Relaxed structures: Ti3PtSi4

One point defect at a time was put into Ti3PtSi4: Si vacancy (site 3 of 4); Ti vacancy (site 2 of 3); Pt vacancy. The perfect cell has 32 atoms. Its lattice was held, and the atoms relaxed.

A neutral Si vacancy (site 3 of 4) in Ti3PtSi4 (Pm), 32-atom cell, relaxed in r2SCAN:
31
Lattice="-4.8524 0 -6.4062 4.9833 0 -6.5057 4.9178 -7.4238 -0.0498" pbc="T T T"
Ti 0.68 -1.856 -11.764
Ti 3.262 -3.777 -10.922
Si 0.849 -3.714 -9.929
Si 0.905 0 -9.834
Si 4.314 -5.568 -9.368
Si -0.604 -1.856 -9.318
Pt 6.897 -5.495 -8.694
Pt 1.952 -5.619 -8.638
Pt 1.979 -1.929 -8.644
Ti -0.593 -3.738 -7.566
Ti 4.325 -3.686 -7.616
Ti -0.524 0 -7.563
Si 6.742 -3.735 -6.855
Si 1.824 -3.689 -6.806
Si -3.093 0 -6.732
Si 8.013 -5.691 -6.287
Si 3.21 -5.557 -6.182
Si 3.096 -1.733 -6.238
Si -1.708 -1.867 -6.132
Ti 0.614 -5.568 -5.308
Ti 5.54 -5.514 -5.313
Ti 0.622 -1.91 -5.263
Ti 3.197 -3.647 -4.466
Ti -1.718 0 -4.37
Ti 3.222 0 -4.377
Si 0.784 -3.71 -3.473
Si 0.782 0 -3.533
Si 4.23 -5.56 -2.941
Si -0.688 -1.864 -2.891
Pt 1.887 -1.805 -2.182
Ti -0.688 0 -1.149

A neutral Si vacancy (site 3 of 4) in Ti3PtSi4 (Pm), 32-atom cell, relaxed in PBEsol:
31
Lattice="-4.8316 0 -6.2666 5.0105 0 -6.4007 4.9211 -7.4309 -0.0671" pbc="T T T"
Ti 0.732 -1.853 -11.571
Ti 3.3 -3.796 -10.71
Si 0.887 -3.719 -9.763
Si 0.941 0 -9.676
Si 4.353 -5.578 -9.196
Si -0.568 -1.853 -9.129
Pt 1.99 -5.602 -8.462
Pt 6.916 -5.517 -8.537
Pt 1.995 -1.913 -8.47
Ti 4.344 -3.678 -7.486
Ti -0.577 -3.752 -7.419
Ti -0.439 0 -7.373
Si 1.84 -3.692 -6.681
Si 6.761 -3.739 -6.748
Si -3.07 0 -6.611
Si 8.047 -5.707 -6.198
Si 3.239 -5.555 -6.069
Si 3.126 -1.724 -6.131
Si -1.682 -1.875 -6.002
Ti 5.578 -5.546 -5.262
Ti 0.643 -5.578 -5.237
Ti 0.657 -1.885 -5.195
Ti 3.211 -3.635 -4.376
Ti -1.707 0 -4.28
Ti 3.236 0 -4.285
Si 0.798 0 -3.458
Si 0.797 -3.712 -3.429
Si 4.225 -5.564 -2.915
Si -0.696 -1.867 -2.848
Pt 1.9 -1.829 -2.129
Ti -0.686 0 -1.13

A neutral Ti vacancy (site 2 of 3) in Ti3PtSi4 (Pm), 32-atom cell, relaxed in r2SCAN:
31
Lattice="-4.8524 0 -6.4062 4.9833 0 -6.5057 4.9178 -7.4238 -0.0498" pbc="T T T"
Ti 0.729 -1.863 -11.719
Ti 3.227 -3.652 -10.883
Si 0.811 -3.736 -9.915
Si 0.843 0 -9.94
Si 4.288 -5.573 -9.439
Si -0.629 -1.85 -9.389
Pt 1.945 -5.593 -8.682
Pt 6.865 -5.571 -8.683
Pt 1.948 -1.853 -8.633
Ti 4.325 -3.788 -7.631
Ti -0.593 -3.636 -7.581
Ti -0.615 0 -7.584
Si 6.758 -3.698 -6.853
Si 1.84 -3.726 -6.803
Si -3.187 0 -6.824
Si 1.828 0 -6.843
Si 8.186 -5.577 -6.328
Si 3.268 -1.847 -6.278
Si 3.213 -5.62 -6.161
Si -1.705 -1.803 -6.111
Ti 0.664 -5.561 -5.263
Ti 5.567 -5.575 -5.319
Ti 0.649 -1.849 -5.269
Ti 3.178 0 -4.54
Ti 3.161 -3.772 -4.427
Ti -1.698 0 -4.299
Si 0.745 -3.688 -3.459
Si 0.76 0 -3.438
Si 4.235 -5.599 -2.802
Si -0.682 -1.825 -2.752
Pt 1.88 -1.83 -2.226

A neutral Pt vacancy in Ti3PtSi4 (Pm), 32-atom cell, relaxed in r2SCAN:
31
Lattice="-4.8524 0 -6.4062 4.9833 0 -6.5057 4.9178 -7.4238 -0.0498" pbc="T T T"
Ti 0.74 -1.861 -11.686
Ti 3.246 -3.727 -10.855
Si 5.835 -7.349 -9.917
Si 0.799 -3.796 -9.88
Si 4.405 -5.568 -9.358
Si -0.577 -1.85 -9.358
Pt 2.019 -5.568 -8.655
Pt 1.975 -1.849 -8.734
Ti -0.593 -3.723 -7.573
Ti 4.303 -3.686 -7.629
Ti -0.615 -0.026 -7.58
Si 6.728 -7.398 -6.916
Si 6.728 -3.738 -6.916
Si 1.822 -3.692 -6.825
Si -3.096 -0.02 -6.775
Si 8.104 -5.568 -6.291
Si 3.228 -5.568 -6.206
Si 3.234 -1.823 -6.174
Si -1.684 -1.889 -6.124
Ti 0.626 -5.568 -5.265
Ti 5.584 -5.568 -5.331
Ti 0.675 -1.851 -5.23
Ti 3.216 -3.693 -4.466
Ti 8.098 -7.408 -4.448
Ti -1.701 -0.019 -4.416
Si 5.651 -7.339 -3.474
Si 0.852 -3.787 -3.411
Si 3.68 -5.568 -2.854
Si -0.642 -1.862 -2.902
Pt 1.91 -1.863 -2.278
Ti 4.259 -7.412 -1.167

A neutral Pt vacancy in Ti3PtSi4 (Pm), 32-atom cell, relaxed in PBEsol:
31
Lattice="-4.8316 0 -6.2666 5.0105 0 -6.4007 4.9211 -7.4309 -0.0671" pbc="T T T"
Ti 0.816 -1.859 -11.478
Ti 3.293 -3.749 -10.655
Si 5.912 -7.336 -9.716
Si 0.833 -3.815 -9.701
Si 4.43 -5.573 -9.201
Si -0.522 -1.842 -9.195
Pt 2.034 -1.885 -8.572
Pt 2.035 -5.573 -8.474
Ti 4.325 -3.694 -7.506
Ti -0.572 -3.726 -7.441
Ti -0.596 -0.022 -7.439
Si 6.747 -7.397 -6.843
Si 6.747 -3.749 -6.843
Si 1.844 -3.699 -6.697
Si -3.077 -0.017 -6.63
Si 8.148 -5.573 -6.223
Si 3.274 -5.573 -6.08
Si 3.276 -1.816 -6.075
Si -1.645 -1.899 -6.008
Ti 5.644 -5.573 -5.272
Ti 0.659 -5.573 -5.184
Ti 0.727 -1.857 -5.145
Ti 8.125 -7.398 -4.389
Ti 3.244 -3.683 -4.378
Ti -1.677 -0.032 -4.311
Si 5.665 -7.331 -3.434
Si 0.902 -3.81 -3.315
Si -0.612 -1.874 -2.862
Si 3.412 -5.573 -2.738
Pt 1.945 -1.83 -2.238
Ti 4.26 -7.42 -1.174
